Relaxed structures: Ge3Si3N8

A uniaxial stress strained Ge3Si3N8 along [100]. Positive strain is tensile. Indices refer to the conventional cell of the ordered crystal (C2). On the cubic axes of the simpler crystal in which Si and Ge aren't told apart, [100] is of the type <110>. The atoms and the rest of the lattice relaxed, so that the only stress is the imposed one.

Ge3Si3N8 (C2), -1% uniaxial strain along [100], relaxed in PBE (VASP):
{"group": "C2", "cell": {"a": 9.336, "b": 6.723, "c": 6.586, "beta": 134.16}, "sites": [["Ge", "2a", 0, 0.8651, 0], ["Ge", "4c", 0.1197, 0.2526, 0.8714], ["N", "4c", 0.0368, 0.4812, 0.3212], ["N", "4c", 0.037, 0.0271, 0.2598], ["N", "4c", 0.215, 0.784, 0.7367], ["N", "4c", 0.2249, 0.7078, 0.2017], ["Si", "2b", 0, 0.6328, 0.5], ["Si", "4c", 0.248, 0.9984, 0.6191]]}

Ge3Si3N8 (C2), -0.5% uniaxial strain along [100], relaxed in PBE (VASP):
{"group": "C2", "cell": {"a": 9.384, "b": 6.704, "c": 6.603, "beta": 134.29}, "sites": [["Ge", "2a", 0, 0.8652, 0], ["Ge", "4c", 0.1201, 0.2526, 0.8714], ["N", "4c", 0.0372, 0.0271, 0.2601], ["N", "4c", 0.0373, 0.4812, 0.3219], ["N", "4c", 0.215, 0.7839, 0.737], ["N", "4c", 0.2245, 0.7078, 0.201], ["Si", "2b", 0, 0.633, 0.5], ["Si", "4c", 0.2484, 0.9983, 0.6192]]}

Ge3Si3N8 (C2), +0.5% uniaxial strain along [100], relaxed in PBE (VASP):
{"group": "C2", "cell": {"a": 9.461, "b": 6.667, "c": 6.637, "beta": 134.45}, "sites": [["Ge", "2a", 0, 0.1344, 0], ["Ge", "4c", 0.121, 0.7476, 0.3708], ["N", "4c", 0.0377, 0.9728, 0.8148], ["N", "4c", 0.0382, 0.5187, 0.7532], ["N", "4c", 0.215, 0.2162, 0.6924], ["N", "4c", 0.2239, 0.2921, 0.2482], ["Si", "2b", 0, 0.3667, 0.5], ["Si", "4c", 0.2491, 0.0019, 0.8787]]}

Ge3Si3N8 (C2), +1% uniaxial strain along [100], relaxed in PBE (VASP):
{"group": "C2", "cell": {"a": 9.464, "b": 6.649, "c": 6.655, "beta": 134.31}, "sites": [["Ge", "2a", 0, 0.1342, 0], ["Ge", "4c", 0.1214, 0.7477, 0.3717], ["N", "4c", 0.038, 0.9728, 0.8149], ["N", "4c", 0.0386, 0.5186, 0.7534], ["N", "4c", 0.215, 0.2163, 0.6921], ["N", "4c", 0.2236, 0.2921, 0.2482], ["Si", "2b", 0, 0.3666, 0.5], ["Si", "4c", 0.2495, 0.002, 0.8793]]}

Ge3Si3N8 (C2), +1% uniaxial strain along [100], other dimensions held, relaxed in PBE (VASP):
{"group": "C2", "cell": {"a": 9.457, "b": 6.686, "c": 6.653, "beta": 134.3}, "sites": [["Ge", "2a", 0, 0.1341, 0], ["Ge", "4c", 0.121, 0.7477, 0.3714], ["N", "4c", 0.0379, 0.9725, 0.8152], ["N", "4c", 0.0386, 0.519, 0.7531], ["N", "4c", 0.2148, 0.2159, 0.6919], ["N", "4c", 0.2234, 0.2925, 0.2479], ["Si", "2b", 0, 0.3666, 0.5], ["Si", "4c", 0.2495, 0.002, 0.8791]]}
